Relaxed structures: PtCuAl4

One point defect at a time was put into PtCuAl4: Al vacancy (next to 1 Cu and 3 Pt); Pt-on-Al antisite (next to 1 Cu and 3 Pt). The perfect cell has 36 atoms. Its lattice was held, and the atoms relaxed.

PtCuAl4 (C2/m), relaxed in r2SCAN (VASP):
{"group": "C2/m", "cell": {"a": 7.1, "b": 4.099, "c": 13.783, "beta": 99.89}, "sites": [["Al", "4i", 0.0613, 0.5, 0.6823], ["Al", "4i", 0.0654, 0, 0.1947], ["Al", "4i", 0.186, 0.5, 0.0602], ["Al", "4i", 0.1871, 0, 0.5624], ["Cu", "4i", 0.1265, 0, 0.3795], ["Pt", "4i", 0.1237, 0.5, 0.8708]]}

PtCuAl4 (C2/m), relaxed in PBEsol (GPAW):
{"group": "C2/m", "cell": {"a": 7.105, "b": 4.102, "c": 13.796, "beta": 99.89}, "sites": [["Al", "4i", 0.0613, 0.5, 0.6822], ["Al", "4i", 0.0654, 0, 0.1947], ["Al", "4i", 0.1861, 0.5, 0.0602], ["Al", "4i", 0.1871, 0, 0.5623], ["Cu", "4i", 0.1264, 0, 0.3794], ["Pt", "4i", 0.1237, 0.5, 0.8708]]}

A neutral Al vacancy (next to 1 Cu and 3 Pt) in PtCuAl4 (C2/m), 36-atom cell, relaxed in r2SCAN (VASP):
35
Lattice="-6.1488 3.55 0 6.1488 3.55 0 -2.0496 -1.1833 -13.5781" pbc="T T T"
Al 0.043 0.025 -12.726
Al -2.047 3.512 -12.722
Al 2.017 3.571 -12.722
Pt -2.046 1.164 -11.832
Pt 2.072 1.196 -11.834
Pt -0.015 4.746 -11.832
Al -4.096 2.366 -10.923
Al 0.001 2.369 -10.923
Al -2.047 1.161 -9.275
Al 2.07 1.195 -9.284
Al -0.018 4.747 -9.275
Cu -4.1 2.367 -8.433
Cu 0 2.366 -8.433
Cu 4.098 2.366 -8.441
Al -0.005 -0.003 -7.661
Al 2.053 3.545 -7.662
Al -2.052 3.555 -7.662
Al -4.101 2.368 -5.951
Al 0 2.364 -5.951
Al 4.099 2.367 -5.95
Cu -0.008 -0.005 -5.151
Cu 2.052 3.545 -5.157
Cu -2.052 3.555 -5.157
Al -2.051 1.187 -4.304
Al 2.038 1.176 -4.3
Al 0.002 4.73 -4.304
Al 2.052 3.549 -2.651
Al -2.049 3.553 -2.651
Al -0.002 -0.001 -2.638
Pt -2.068 1.196 -1.736
Pt 2.064 1.192 -1.736
Pt 0.002 4.711 -1.736
Al -0.002 2.339 -0.817
Al -4.124 2.379 -0.817
Al 4.122 2.38 -0.821

A neutral Al vacancy (next to 1 Cu and 3 Pt) in PtCuAl4 (C2/m), 36-atom cell, relaxed in PBEsol (GPAW):
35
Lattice="-6.1534 3.5527 0 6.1534 3.5527 0 -2.0511 -1.1842 -13.5913" pbc="T T T"
Al 0.042 0.024 -12.734
Al -2.049 3.515 -12.729
Al 2.019 3.573 -12.729
Pt -2.048 1.155 -11.841
Pt 2.081 1.201 -11.844
Pt -0.023 4.754 -11.841
Al -4.1 2.368 -10.938
Al 0.001 2.371 -10.938
Al -2.048 1.155 -9.29
Al 2.077 1.199 -9.299
Al -0.024 4.754 -9.29
Cu 4.101 2.368 -8.456
Cu -4.104 2.369 -8.444
Cu 0 2.367 -8.444
Al -0.004 -0.002 -7.667
Al 2.053 3.549 -7.668
Al -2.054 3.556 -7.668
Al -4.104 2.37 -5.958
Al 0 2.366 -5.958
Al 4.102 2.368 -5.959
Cu -0.008 -0.005 -5.155
Cu 2.054 3.548 -5.161
Cu -2.054 3.558 -5.161
Al -2.052 1.187 -4.306
Al 2.039 1.177 -4.303
Al 0.002 4.734 -4.306
Al -2.051 3.556 -2.653
Al 2.054 3.551 -2.653
Al -0.002 -0.001 -2.641
Pt -2.068 1.197 -1.736
Pt 2.065 1.192 -1.736
Pt 0.002 4.716 -1.736
Al -0.001 2.343 -0.815
Al -4.125 2.38 -0.815
Al 4.123 2.38 -0.82

A neutral Pt-on-Al antisite (next to 1 Cu and 3 Pt) in PtCuAl4 (C2/m), 36-atom cell, relaxed in r2SCAN (VASP):
36
Lattice="-6.1488 3.55 0 6.1488 3.55 0 -2.0496 -1.1833 -13.5781" pbc="T T T"
Al -0.016 -0.009 -12.746
Al 2.067 3.536 -12.748
Al -2.053 3.572 -12.748
Pt -2.051 1.242 -11.888
Pt 2.001 1.155 -11.884
Pt 0.05 4.702 -11.888
Al -4.1 2.367 -10.943
Al 0 2.365 -10.943
Pt 4.11 2.373 -10.736
Al -2.05 1.106 -9.311
Al 2.12 1.224 -9.318
Al -0.067 4.772 -9.311
Cu -4.1 2.366 -8.46
Cu -0.001 2.366 -8.46
Cu 4.095 2.364 -8.27
Al 0.032 0.018 -7.63
Al -2.052 3.509 -7.623
Al 2.013 3.568 -7.623
Al -4.097 2.365 -5.95
Al -0.001 2.369 -5.95
Al 4.095 2.364 -5.884
Cu 0.005 0.003 -5.147
Cu -2.051 3.541 -5.137
Cu 2.041 3.553 -5.137
Al -2.049 1.184 -4.311
Al 2.045 1.181 -4.308
Al 0.001 4.733 -4.311
Al 0.002 0.001 -2.662
Al -2.048 3.552 -2.646
Al 2.052 3.55 -2.646
Pt -2.036 1.179 -1.754
Pt 2.041 1.178 -1.751
Pt 0.003 4.747 -1.754
Al -4.083 2.358 -0.843
Al 0.001 2.385 -0.843
Al 4.086 2.359 -0.842

A neutral Pt-on-Al antisite (next to 1 Cu and 3 Pt) in PtCuAl4 (C2/m), 36-atom cell, relaxed in PBEsol (GPAW):
36
Lattice="-6.1534 3.5527 0 6.1534 3.5527 0 -2.0511 -1.1842 -13.5913" pbc="T T T"
Al -0.034 -0.019 -12.748
Al 2.085 3.53 -12.75
Al -2.054 3.594 -12.75
Pt 1.995 1.152 -11.894
Pt -2.053 1.252 -11.897
Pt 0.058 4.701 -11.897
Al -4.104 2.369 -10.949
Al 0 2.366 -10.949
Pt 4.112 2.374 -10.77
Al -2.052 1.097 -9.326
Al 2.13 1.23 -9.332
Al -0.076 4.78 -9.326
Cu -4.104 2.368 -8.47
Cu -0.002 2.368 -8.47
Cu 4.098 2.366 -8.287
Al 0.034 0.02 -7.641
Al -2.053 3.509 -7.635
Al 2.013 3.572 -7.635
Al -4.1 2.367 -5.958
Al 0 2.371 -5.958
Al 4.098 2.366 -5.893
Cu 0.006 0.003 -5.152
Cu -2.052 3.544 -5.142
Cu 2.043 3.556 -5.142
Al -2.051 1.185 -4.314
Al 2.048 1.182 -4.311
Al 0.001 4.737 -4.314
Al 0.001 0.001 -2.665
Al -2.049 3.555 -2.647
Al 2.054 3.553 -2.647
Pt -2.035 1.178 -1.752
Pt 0.003 4.754 -1.752
Pt 2.038 1.177 -1.749
Al -4.08 2.357 -0.841
Al 0.001 2.394 -0.841
Al 4.083 2.357 -0.841
